Relaxed structures: NbN

Shear strain was applied to NbN between [1-100] and [0001]. The strain is the decrease of the right angle between them, in hundredths of a radian. Only the atoms relaxed in the strained cells.

NbN (P-6m2), relaxed in rMS-RPBEl (VASP):
{"group": "P-6m2", "cell": {"a": 2.953, "c": 2.876}, "sites": [["N", "1b", 0, 0, 0.5], ["Nb", "1e", "2/3", "1/3", 0]]}

NbN (P-6m2), relaxed in HSE06 (VASP):
{"group": "P-6m2", "cell": {"a": 2.932, "c": 2.857}, "sites": [["N", "1b", 0, 0, 0.5], ["Nb", "1e", "2/3", "1/3", 0]]}

NbN (P-6m2), +0.75% shear strain between [1-100] and [0001], relaxed in r2SCAN (VASP):
{"group": "Cm", "cell": {"a": 5.115, "b": 2.953, "c": 2.876, "beta": 90.43}, "sites": [["N", "2a", 0.3333, 0, 0.5], ["Nb", "2a", 0.5, 0.5, 0]]}

NbN (P-6m2), +0.75% shear strain between [1-100] and [0001], relaxed in PBEsol (VASP):
{"group": "Cm", "cell": {"a": 5.081, "b": 2.934, "c": 2.855, "beta": 90.43}, "sites": [["N", "2a", 0.3333, 0, 0.5], ["Nb", "2a", 0.5, 0.5, 0]]}

NbN (P-6m2), +0.75% shear strain between [1-100] and [0001], relaxed in rMS-RPBEl (VASP):
{"group": "Cm", "cell": {"a": 5.115, "b": 2.953, "c": 2.876, "beta": 90.43}, "sites": [["N", "2a", 0.3333, 0, 0.5], ["Nb", "2a", 0.5, 0.5, 0]]}

NbN (P-6m2), +0.75% shear strain between [1-100] and [0001], relaxed in HSE06 (VASP):
{"group": "Cm", "cell": {"a": 5.079, "b": 2.932, "c": 2.857, "beta": 90.43}, "sites": [["N", "2a", 0.3333, 0, 0.5], ["Nb", "2a", 0.5, 0.5, 0]]}

NbN (P-6m2), +1.5% shear strain between [1-100] and [0001], relaxed in r2SCAN (VASP):
{"group": "Cm", "cell": {"a": 5.115, "b": 2.953, "c": 2.877, "beta": 90.86}, "sites": [["N", "2a", 0.3334, 0, 0.5], ["Nb", "2a", 0.5, 0.5, 0]]}

NbN (P-6m2), +1.5% shear strain between [1-100] and [0001], relaxed in PBEsol (VASP):
{"group": "Cm", "cell": {"a": 5.082, "b": 2.934, "c": 2.855, "beta": 90.86}, "sites": [["N", "2a", 0.3334, 0, 0.5], ["Nb", "2a", 0.5, 0.5, 0]]}

NbN (P-6m2), +1.5% shear strain between [1-100] and [0001], relaxed in rMS-RPBEl (VASP):
{"group": "Cm", "cell": {"a": 5.115, "b": 2.953, "c": 2.876, "beta": 90.86}, "sites": [["N", "2a", 0.3334, 0, 0.5], ["Nb", "2a", 0.5, 0.5, 0]]}

NbN (P-6m2), +1.5% shear strain between [1-100] and [0001], relaxed in HSE06 (VASP):
{"group": "Cm", "cell": {"a": 5.079, "b": 2.932, "c": 2.857, "beta": 90.86}, "sites": [["N", "2a", 0.3334, 0, 0.5], ["Nb", "2a", 0.5, 0.5, 0]]}

NbN (P-6m2), +2.25% shear strain between [1-100] and [0001], relaxed in r2SCAN (VASP):
{"group": "Cm", "cell": {"a": 5.115, "b": 2.953, "c": 2.877, "beta": 91.29}, "sites": [["N", "2a", 0.3334, 0, 0.5], ["Nb", "2a", 0.4999, 0.5, 0]]}

NbN (P-6m2), +2.25% shear strain between [1-100] and [0001], relaxed in PBEsol (VASP):
{"group": "Cm", "cell": {"a": 5.082, "b": 2.934, "c": 2.855, "beta": 91.29}, "sites": [["N", "2a", 0.3334, 0, 0.5], ["Nb", "2a", 0.4999, 0.5, 0]]}

NbN (P-6m2), +2.25% shear strain between [1-100] and [0001], relaxed in rMS-RPBEl (VASP):
{"group": "Cm", "cell": {"a": 5.115, "b": 2.953, "c": 2.876, "beta": 91.29}, "sites": [["N", "2a", 0.3334, 0, 0.5], ["Nb", "2a", 0.4999, 0.5, 0]]}

NbN (P-6m2), +2.25% shear strain between [1-100] and [0001], relaxed in HSE06 (VASP):
{"group": "Cm", "cell": {"a": 5.079, "b": 2.932, "c": 2.857, "beta": 91.29}, "sites": [["N", "2a", 0.3334, 0, 0.5], ["Nb", "2a", 0.4999, 0.5, 0]]}
